Computed properties of PbZn4S3Te2 (I4/mmm)

PbZn4S3Te2 was built from PbCd4S3Te2 (I4/mmm; itself made from CdS by substitution) by replacing Cd by Zn.

r2SCAN: meta-GGA DFT (VASP), gave the structure
HSE06: hybrid DFT (VASP), at the r2SCAN geometry
PBEsol: plane-wave DFT (VASP), relaxed for itself
MACE-MPA-0: machine-learned potential, relaxed for itself

Computing times, on virtual CPUs of a shared Intel Xeon server
Method | k-points | One run
r2SCAN (VASP) | 7×7×7 | 4.2 min on 4 CPUs
PBEsol (VASP) | 7×7×7 | 3.1 min on 1 CPU
MS-PBEl (VASP) | 7×7×7 | 9.3 min on 2 CPUs
HSE06 (VASP) | 8×8×8 | 98 min on 16 CPUs
MACE-MPA-0 | n/a | under 1 s on 1 CPU
One run is the wall time to compute the 10-atom cell from scratch, at fixed geometry with those k-points, plus any analysis of its bands, orbitals and charges, which differs between methods. HSE06 (VASP) takes its exact exchange from every second k-point along each axis.

A machine-learned potential finds that this structure, once disturbed, distorts and gains at least 162 meV per atom. The formation energy's elemental references include the S8 molecule. HSE06 tends to make a metal's bands too wide and its moments too large, so a GGA is often nearer to measurement. The density of states is a broadened average over interpolated bands, and can be 20% or more from the value at the Fermi level itself.

Tetragonal, I4/mmm (No. 139), with a = 3.960 Å, c = 27.647 Å
S 4e (0, 0, 0.1003), 2b (0, 0, 1/2)
Zn 4e (0, 0, 0.1867), 4e (0, 0, 0.4031)
Te 4e (0, 0, 0.3042)
Pb 2a (0, 0, 0)

Method | Formation energy (eV/atom) | Volume per atom (Å³) | Density of states at E_F (states/eV per atom)
r2SCAN | −0.383 | 21.68 | 0.20
HSE06 | n/a | n/a | 0.11
PBEsol | −0.289 | 20.84 | 0.25
MACE-MPA-0 | −0.300 | 23.00 | n/a

It has no band gap in r2SCAN, and the states at the Fermi level are mainly Te p and S p. It has none in HSE06 either.

At 0 K, MACE-MPA-0 finds it unstable, with imaginary vibration at the zone centre (down to 129i cm⁻¹).